Relaxed structures: HfGe3O8

The Hf and Ge atoms of HfGe3O8 were arranged in different patterns on the sites that they share. All patterns used one cell of 24 atoms with 8 of these sites, and the atoms and the lattice relaxed.

HfGe3O8 (P2), relaxed in HSE06 (VASP):
{"group": "P2", "cell": {"a": 4.509, "b": 5.357, "c": 4.88, "beta": 92.43}, "sites": [["Ge", "1a", 0, 0.3425, 0], ["Ge", "1b", 0, 0.6667, 0.5], ["Ge", "1c", 0.5, 0.8305, 0], ["Hf", "1d", 0.5, 0.1879, 0.5], ["O", "2e", 0.199, 0.3962, 0.6863], ["O", "2e", 0.2452, 0.6068, 0.1802], ["O", "2e", 0.2649, 0.1051, 0.1484], ["O", "2e", 0.267, 0.8781, 0.6716]]}

HfGe3O8 (P2), relaxed in PBEsol (GPAW):
{"group": "P2", "cell": {"a": 4.561, "b": 5.356, "c": 4.912, "beta": 93.04}, "sites": [["Ge", "1a", 0, 0.8294, 0], ["Ge", "1c", 0.5, 0.3406, 0], ["Ge", "1d", 0.5, 0.6688, 0.5], ["Hf", "1b", 0, 0.1959, 0.5], ["O", "2e", 0.233, 0.8834, 0.3285], ["O", "2e", 0.2355, 0.1003, 0.8499], ["O", "2e", 0.2509, 0.6007, 0.8149], ["O", "2e", 0.3011, 0.3983, 0.3115]]}

HfGe3O8 (P-1), P-1 order with 46% unlike pairs, relaxed in HSE06 (VASP):
{"group": "P-1", "cell": {"a": 6.497, "b": 6.779, "c": 6.983, "alpha": 116.71, "beta": 114.31, "gamma": 94.96}, "sites": [["Ge", "2i", 0.0347, 0.7826, 0.335], ["Ge", "2i", 0.0378, 0.7984, 0.836], ["Ge", "2i", 0.4426, 0.6943, 0.6515], ["Hf", "2i", 0.4596, 0.7242, 0.1862], ["O", "2i", 0.0227, 0.0972, 0.3924], ["O", "2i", 0.111, 0.5278, 0.3769], ["O", "2i", 0.1272, 0.7376, 0.106], ["O", "2i", 0.2174, 0.126, 0.1186], ["O", "2i", 0.2801, 0.369, 0.8878], ["O", "2i", 0.3401, 0.7713, 0.8781], ["O", "2i", 0.372, 0.9213, 0.5807], ["O", "2i", 0.476, 0.4164, 0.6086]]}

HfGe3O8 (P-1), P-1 order with 46% unlike pairs, relaxed in PBEsol (GPAW):
{"group": "P-1", "cell": {"a": 6.521, "b": 6.854, "c": 7.019, "alpha": 117.0, "beta": 114.25, "gamma": 94.85}, "sites": [["Ge", "2i", 0.0336, 0.7817, 0.3333], ["Ge", "2i", 0.0382, 0.7981, 0.8357], ["Ge", "2i", 0.4427, 0.6949, 0.652], ["Hf", "2i", 0.4621, 0.7263, 0.1912], ["O", "2i", 0.0267, 0.0974, 0.3949], ["O", "2i", 0.1104, 0.53, 0.3797], ["O", "2i", 0.1259, 0.735, 0.1016], ["O", "2i", 0.2172, 0.1255, 0.1163], ["O", "2i", 0.2832, 0.3703, 0.8934], ["O", "2i", 0.3432, 0.7743, 0.8828], ["O", "2i", 0.3727, 0.9187, 0.5752], ["O", "2i", 0.4724, 0.4149, 0.6054]]}

HfGe3O8 (P-1), P-1 order with 46% unlike pairs, relaxed in r2SCAN (VASP):
{"group": "P-1", "cell": {"a": 6.509, "b": 6.8, "c": 6.998, "alpha": 116.72, "beta": 114.34, "gamma": 94.97}, "sites": [["Ge", "2i", 0.0349, 0.7831, 0.3348], ["Ge", "2i", 0.0386, 0.7984, 0.8366], ["Ge", "2i", 0.4428, 0.6946, 0.6516], ["Hf", "2i", 0.4609, 0.7244, 0.1873], ["O", "2i", 0.0243, 0.0974, 0.3931], ["O", "2i", 0.1109, 0.5285, 0.3777], ["O", "2i", 0.1276, 0.737, 0.105], ["O", "2i", 0.2176, 0.1263, 0.1179], ["O", "2i", 0.2806, 0.369, 0.8893], ["O", "2i", 0.3414, 0.7721, 0.8793], ["O", "2i", 0.3723, 0.9218, 0.5803], ["O", "2i", 0.4753, 0.4156, 0.6077]]}

HfGe3O8 (Cc), relaxed in HSE06 (VASP):
{"group": "Cc", "cell": {"a": 8.998, "b": 9.768, "c": 7.008, "beta": 129.89}, "sites": [["Ge", "4a", 0.2898, 0.257, 0.3332], ["Ge", "4a", 0.2951, 0.2564, 0.8415], ["Ge", "4a", 0.4647, 0.4996, 0.1609], ["Hf", "4a", 0.4579, 0.0036, 0.1886], ["O", "4a", 0.0431, 0.3357, 0.096], ["O", "4a", 0.0532, 0.1664, 0.6196], ["O", "4a", 0.1978, 0.0899, 0.3761], ["O", "4a", 0.2235, 0.4146, 0.8943], ["O", "4a", 0.3053, 0.1776, 0.1109], ["O", "4a", 0.3132, 0.3395, 0.6031], ["O", "4a", 0.4244, 0.1024, 0.8949], ["O", "4a", 0.4319, 0.4187, 0.381]]}

HfGe3O8 (Cc), relaxed in PBEsol (GPAW):
{"group": "Cc", "cell": {"a": 9.068, "b": 9.842, "c": 7.041, "beta": 130.01}, "sites": [["Ge", "4a", 0.2893, 0.257, 0.3327], ["Ge", "4a", 0.2951, 0.2569, 0.8411], ["Ge", "4a", 0.4657, 0.4998, 0.1617], ["Hf", "4a", 0.4587, 0.0045, 0.1922], ["O", "4a", 0.0411, 0.3375, 0.0914], ["O", "4a", 0.0527, 0.166, 0.6163], ["O", "4a", 0.1994, 0.0908, 0.3797], ["O", "4a", 0.2245, 0.4158, 0.8961], ["O", "4a", 0.3023, 0.1775, 0.106], ["O", "4a", 0.3106, 0.3406, 0.6006], ["O", "4a", 0.4266, 0.1026, 0.8988], ["O", "4a", 0.4341, 0.4178, 0.3835]]}

HfGe3O8 (Cc), relaxed in r2SCAN (VASP):
{"group": "Cc", "cell": {"a": 9.016, "b": 9.8, "c": 7.021, "beta": 129.9}, "sites": [["Ge", "4a", 0.2854, 0.4997, 0.8392], ["Ge", "4a", 0.4542, 0.2564, 0.1576], ["Ge", "4a", 0.46, 0.2566, 0.6663], ["Hf", "4a", 0.2918, 0.0038, 0.8106], ["O", "4a", 0.0267, 0.0851, 0.6055], ["O", "4a", 0.052, 0.41, 0.123], ["O", "4a", 0.1969, 0.3336, 0.8815], ["O", "4a", 0.2074, 0.164, 0.4051], ["O", "4a", 0.3174, 0.4184, 0.6184], ["O", "4a", 0.325, 0.102, 0.1047], ["O", "4a", 0.4378, 0.3397, 0.3975], ["O", "4a", 0.4453, 0.1774, 0.8905]]}

HfGe3O8 (P-1), P-1 order with 41% unlike pairs, relaxed in HSE06 (VASP):
{"group": "P-1", "cell": {"a": 6.497, "b": 6.779, "c": 6.983, "alpha": 116.71, "beta": 114.31, "gamma": 94.96}, "sites": [["Ge", "2i", 0.0347, 0.2826, 0.8351], ["Ge", "2i", 0.0378, 0.2984, 0.336], ["Ge", "2i", 0.4426, 0.1943, 0.1515], ["Hf", "2i", 0.4596, 0.2242, 0.6862], ["O", "2i", 0.0227, 0.5972, 0.8924], ["O", "2i", 0.111, 0.0278, 0.8769], ["O", "2i", 0.1272, 0.2376, 0.606], ["O", "2i", 0.2174, 0.626, 0.6186], ["O", "2i", 0.2801, 0.869, 0.3878], ["O", "2i", 0.3401, 0.2713, 0.3781], ["O", "2i", 0.372, 0.4213, 0.0807], ["O", "2i", 0.476, 0.9164, 0.1086]]}

HfGe3O8 (P-1), P-1 order with 41% unlike pairs, relaxed in PBEsol (GPAW):
{"group": "P-1", "cell": {"a": 6.521, "b": 6.854, "c": 7.019, "alpha": 117.0, "beta": 114.25, "gamma": 94.85}, "sites": [["Ge", "2i", 0.0336, 0.2817, 0.8334], ["Ge", "2i", 0.0382, 0.2981, 0.3357], ["Ge", "2i", 0.4427, 0.1949, 0.152], ["Hf", "2i", 0.4622, 0.2263, 0.6912], ["O", "2i", 0.0267, 0.5974, 0.8949], ["O", "2i", 0.1104, 0.03, 0.8797], ["O", "2i", 0.1259, 0.235, 0.6016], ["O", "2i", 0.2173, 0.6255, 0.6163], ["O", "2i", 0.2832, 0.8703, 0.3934], ["O", "2i", 0.3432, 0.2743, 0.3828], ["O", "2i", 0.3727, 0.4187, 0.0752], ["O", "2i", 0.4724, 0.9149, 0.1054]]}

HfGe3O8 (P-1), P-1 order with 41% unlike pairs, relaxed in r2SCAN (VASP):
{"group": "P-1", "cell": {"a": 6.509, "b": 6.8, "c": 6.998, "alpha": 116.72, "beta": 114.34, "gamma": 94.97}, "sites": [["Ge", "2i", 0.0349, 0.283, 0.8348], ["Ge", "2i", 0.0385, 0.2984, 0.3365], ["Ge", "2i", 0.4428, 0.1946, 0.1517], ["Hf", "2i", 0.461, 0.2244, 0.6874], ["O", "2i", 0.0243, 0.5974, 0.8931], ["O", "2i", 0.1109, 0.0285, 0.8777], ["O", "2i", 0.1276, 0.237, 0.605], ["O", "2i", 0.2176, 0.6263, 0.6179], ["O", "2i", 0.2806, 0.869, 0.3893], ["O", "2i", 0.3414, 0.2721, 0.3793], ["O", "2i", 0.3723, 0.4218, 0.0803], ["O", "2i", 0.4753, 0.9156, 0.1077]]}
